Relaxed structures: Rb2Na2MgZn3As4

Hydrostatic pressure was applied to Rb2Na2MgZn3As4. The atoms and the lattice relaxed at each pressure.

Rb2Na2MgZn3As4 (Fmm2), relaxed in LDA (VASP):
{"group": "Fmm2", "cell": {"a": 8.357, "b": 8.422, "c": 16.022}, "sites": [["As", "8c", 0, 0.2442, 0.6524], ["As", "8d", 0.2454, 0, 0.4643], ["Mg", "4a", 0, 0, 0.0615], ["Na", "8c", 0, 0.2436, 0.4194], ["Rb", "8d", 0.2494, 0, 0.748], ["Zn", "4a", 0, 0, 0.5629], ["Zn", "8b", 0.25, 0.25, 0.0623]]}

Rb2Na2MgZn3As4 (Fmm2), relaxed in BEEF-vdW (VASP):
{"group": "Fmm2", "cell": {"a": 8.63, "b": 8.705, "c": 16.928}, "sites": [["As", "8c", 0, 0.2463, 0.6483], ["As", "8d", 0.2477, 0, 0.4641], ["Mg", "4a", 0, 0, 0.06], ["Na", "8c", 0, 0.2425, 0.4247], ["Rb", "8d", 0.2481, 0, 0.7491], ["Zn", "4a", 0, 0, 0.5626], ["Zn", "8b", 0.25, 0.25, 0.0611]]}

Rb2Na2MgZn3As4 (Fmm2), relaxed in r2SCAN+D3(BJ) (our DFT code):
{"group": "Fmm2", "cell": {"a": 8.451, "b": 8.518, "c": 16.241}, "sites": [["As", "8c", 0, 0.2452, 0.6507], ["As", "8d", 0.2463, 0, 0.4647], ["Mg", "4a", 0, 0, 0.0609], ["Na", "8c", 0, 0.2432, 0.4201], ["Rb", "8d", 0.2489, 0, 0.7491], ["Zn", "4a", 0, 0, 0.5629], ["Zn", "8b", 0.25, 0.25, 0.0621]]}

Rb2Na2MgZn3As4 (Fmm2), at 1.5 GPa, relaxed in HSE06 (our DFT code):
{"group": "Fmm2", "cell": {"a": 8.47, "b": 8.526, "c": 16.048}, "sites": [["As", "8c", 0, 0.2459, 0.6529], ["As", "8d", 0.2465, 0, 0.4639], ["Mg", "4a", 0, 0, 0.0613], ["Na", "8c", 0, 0.2437, 0.4173], ["Rb", "8d", 0.2489, 0, 0.7495], ["Zn", "4a", 0, 0, 0.5634], ["Zn", "8b", 0.25, 0.25, 0.0625]]}

Rb2Na2MgZn3As4 (Fmm2), at 1.5 GPa, relaxed in PBEsol (our DFT code):
{"group": "Fmm2", "cell": {"a": 8.384, "b": 8.436, "c": 15.764}, "sites": [["As", "8c", 0, 0.2447, 0.6555], ["As", "8d", 0.245, 0, 0.4637], ["Mg", "4a", 0, 0, 0.062], ["Na", "8c", 0, 0.2447, 0.4142], ["Rb", "8d", 0.2495, 0, 0.7491], ["Zn", "4a", 0, 0, 0.5639], ["Zn", "8b", 0.25, 0.25, 0.0631]]}

Rb2Na2MgZn3As4 (Fmm2), at 1.5 GPa, relaxed in r2SCAN (our DFT code):
{"group": "Fmm2", "cell": {"a": 8.432, "b": 8.491, "c": 16.019}, "sites": [["As", "8c", 0, 0.2454, 0.6524], ["As", "8d", 0.2461, 0, 0.4642], ["Mg", "4a", 0, 0, 0.0612], ["Na", "8c", 0, 0.2434, 0.4176], ["Rb", "8d", 0.249, 0, 0.7496], ["Zn", "4a", 0, 0, 0.5633], ["Zn", "8b", 0.25, 0.25, 0.0624]]}

Rb2Na2MgZn3As4 (Fmm2), at 1.5 GPa, relaxed in LDA (VASP):
{"group": "Fmm2", "cell": {"a": 8.296, "b": 8.342, "c": 15.518}, "sites": [["As", "8c", 0, 0.2448, 0.6567], ["As", "8d", 0.2448, 0, 0.4631], ["Mg", "4a", 0, 0, 0.062], ["Na", "8c", 0, 0.2446, 0.4131], ["Rb", "8d", 0.2497, 0, 0.7493], ["Zn", "4a", 0, 0, 0.5641], ["Zn", "8b", 0.25, 0.25, 0.0632]]}

Rb2Na2MgZn3As4 (Fmm2), at 1.5 GPa, relaxed in BEEF-vdW (VASP):
{"group": "Fmm2", "cell": {"a": 8.535, "b": 8.594, "c": 16.286}, "sites": [["As", "8c", 0, 0.2467, 0.6534], ["As", "8d", 0.2474, 0, 0.4625], ["Mg", "4a", 0, 0, 0.0607], ["Na", "8c", 0, 0.243, 0.4178], ["Rb", "8d", 0.2483, 0, 0.7504], ["Zn", "4a", 0, 0, 0.5632], ["Zn", "8b", 0.25, 0.25, 0.0625]]}

Rb2Na2MgZn3As4 (Fmm2), at 1.5 GPa, relaxed in r2SCAN+D3(BJ) (our DFT code):
{"group": "Fmm2", "cell": {"a": 8.382, "b": 8.432, "c": 15.754}, "sites": [["As", "8c", 0, 0.2457, 0.6547], ["As", "8d", 0.2459, 0, 0.4636], ["Mg", "4a", 0, 0, 0.0615], ["Na", "8c", 0, 0.2439, 0.4142], ["Rb", "8d", 0.2492, 0, 0.7503], ["Zn", "4a", 0, 0, 0.5639], ["Zn", "8b", 0.25, 0.25, 0.0629]]}

Rb2Na2MgZn3As4 (Fmm2), at 3 GPa, relaxed in HSE06 (our DFT code):
{"group": "Fmm2", "cell": {"a": 8.408, "b": 8.448, "c": 15.615}, "sites": [["As", "8c", 0, 0.2462, 0.6567], ["As", "8d", 0.2462, 0, 0.4631], ["Mg", "4a", 0, 0, 0.0619], ["Na", "8c", 0, 0.2446, 0.4118], ["Rb", "8d", 0.2492, 0, 0.7503], ["Zn", "4a", 0, 0, 0.5643], ["Zn", "8b", 0.25, 0.25, 0.0634]]}

Rb2Na2MgZn3As4 (Fmm2), at 3 GPa, relaxed in PBEsol (our DFT code):
{"group": "Fmm2", "cell": {"a": 8.327, "b": 8.362, "c": 15.349}, "sites": [["As", "8c", 0, 0.2452, 0.6593], ["As", "8d", 0.2446, 0, 0.4629], ["Mg", "4a", 0, 0, 0.0625], ["Na", "8c", 0, 0.2454, 0.4088], ["Rb", "8d", 0.2498, 0, 0.7498], ["Zn", "4a", 0, 0, 0.5649], ["Zn", "8b", 0.25, 0.25, 0.0639]]}

Rb2Na2MgZn3As4 (Fmm2), at 3 GPa, relaxed in r2SCAN (our DFT code):
{"group": "Fmm2", "cell": {"a": 8.372, "b": 8.416, "c": 15.607}, "sites": [["As", "8c", 0, 0.2458, 0.656], ["As", "8d", 0.2457, 0, 0.4634], ["Mg", "4a", 0, 0, 0.0617], ["Na", "8c", 0, 0.2441, 0.4124], ["Rb", "8d", 0.2492, 0, 0.7504], ["Zn", "4a", 0, 0, 0.5643], ["Zn", "8b", 0.25, 0.25, 0.0632]]}

Rb2Na2MgZn3As4 (Fmm2), at 3 GPa, relaxed in LDA (VASP):
{"group": "Fmm2", "cell": {"a": 8.245, "b": 8.276, "c": 15.153}, "sites": [["As", "8c", 0, 0.2453, 0.6601], ["As", "8d", 0.2445, 0, 0.4625], ["Mg", "4a", 0, 0, 0.0625], ["Na", "8c", 0, 0.2451, 0.4083], ["Rb", "8d", 0.2499, 0, 0.7499], ["Zn", "4a", 0, 0, 0.565], ["Zn", "8b", 0.25, 0.25, 0.0639]]}

Rb2Na2MgZn3As4 (Fmm2), at 3 GPa, relaxed in BEEF-vdW (VASP):
{"group": "Fmm2", "cell": {"a": 8.462, "b": 8.506, "c": 15.838}, "sites": [["As", "8c", 0, 0.2471, 0.657], ["As", "8d", 0.2471, 0, 0.4615], ["Mg", "4a", 0, 0, 0.0613], ["Na", "8c", 0, 0.2432, 0.4135], ["Rb", "8d", 0.2485, 0, 0.7507], ["Zn", "4a", 0, 0, 0.5643], ["Zn", "8b", 0.25, 0.25, 0.063]]}

Rb2Na2MgZn3As4 (Fmm2), at 3 GPa, relaxed in r2SCAN+D3(BJ) (our DFT code):
{"group": "Fmm2", "cell": {"a": 8.326, "b": 8.361, "c": 15.379}, "sites": [["As", "8c", 0, 0.246, 0.6582], ["As", "8d", 0.2455, 0, 0.4631], ["Mg", "4a", 0, 0, 0.0621], ["Na", "8c", 0, 0.2447, 0.4092], ["Rb", "8d", 0.2494, 0, 0.7509], ["Zn", "4a", 0, 0, 0.5648], ["Zn", "8b", 0.25, 0.25, 0.0637]]}

Rb2Na2MgZn3As4 (Fmm2), at 4.5 GPa, relaxed in HSE06 (our DFT code):
{"group": "Fmm2", "cell": {"a": 8.356, "b": 8.382, "c": 15.27}, "sites": [["As", "8c", 0, 0.2465, 0.6599], ["As", "8d", 0.2459, 0, 0.4628], ["Mg", "4a", 0, 0, 0.0625], ["Na", "8c", 0, 0.2451, 0.4071], ["Rb", "8d", 0.2494, 0, 0.7507], ["Zn", "4a", 0, 0, 0.5652], ["Zn", "8b", 0.25, 0.25, 0.0641]]}

Rb2Na2MgZn3As4 (Fmm2), at 4.5 GPa, relaxed in PBEsol (our DFT code):
{"group": "Fmm2", "cell": {"a": 8.276, "b": 8.298, "c": 15.037}, "sites": [["As", "8c", 0, 0.2455, 0.6622], ["As", "8d", 0.2443, 0, 0.4625], ["Mg", "4a", 0, 0, 0.0629], ["Na", "8c", 0, 0.246, 0.4046], ["Rb", "8d", 0.25, 0, 0.7502], ["Zn", "4a", 0, 0, 0.5658], ["Zn", "8b", 0.25, 0.25, 0.0646]]}

Rb2Na2MgZn3As4 (Fmm2), at 4.5 GPa, relaxed in r2SCAN (our DFT code):
{"group": "Fmm2", "cell": {"a": 8.32, "b": 8.351, "c": 15.282}, "sites": [["As", "8c", 0, 0.2461, 0.659], ["As", "8d", 0.2454, 0, 0.463], ["Mg", "4a", 0, 0, 0.0622], ["Na", "8c", 0, 0.2446, 0.408], ["Rb", "8d", 0.2494, 0, 0.7509], ["Zn", "4a", 0, 0, 0.5651], ["Zn", "8b", 0.25, 0.25, 0.0639]]}

Rb2Na2MgZn3As4 (Fmm2), at 4.5 GPa, relaxed in LDA (VASP):
{"group": "Fmm2", "cell": {"a": 8.2, "b": 8.218, "c": 14.868}, "sites": [["As", "8c", 0, 0.2457, 0.6629], ["As", "8d", 0.2442, 0, 0.4621], ["Mg", "4a", 0, 0, 0.0628], ["Na", "8c", 0, 0.2457, 0.4043], ["Rb", "8d", 0.25, 0, 0.2502], ["Zn", "4a", 0, 0, 0.5659], ["Zn", "8b", 0.25, 0.25, 0.0646]]}

Rb2Na2MgZn3As4 (Fmm2), at 4.5 GPa, relaxed in BEEF-vdW (VASP):
{"group": "Fmm2", "cell": {"a": 8.405, "b": 8.435, "c": 15.459}, "sites": [["As", "8c", 0, 0.2473, 0.6606], ["As", "8d", 0.2463, 0, 0.4612], ["Mg", "4a", 0, 0, 0.0621], ["Na", "8c", 0, 0.2467, 0.4083], ["Rb", "8d", 0.2491, 0, 0.7509], ["Zn", "4a", 0, 0, 0.565], ["Zn", "8b", 0.25, 0.25, 0.064]]}

Rb2Na2MgZn3As4 (Fmm2), at 4.5 GPa, relaxed in r2SCAN+D3(BJ) (our DFT code):
{"group": "Fmm2", "cell": {"a": 8.277, "b": 8.299, "c": 15.085}, "sites": [["As", "8c", 0, 0.2463, 0.661], ["As", "8d", 0.2452, 0, 0.4628], ["Mg", "4a", 0, 0, 0.0625], ["Na", "8c", 0, 0.2451, 0.4052], ["Rb", "8d", 0.2495, 0, 0.7512], ["Zn", "4a", 0, 0, 0.5656], ["Zn", "8b", 0.25, 0.25, 0.0643]]}
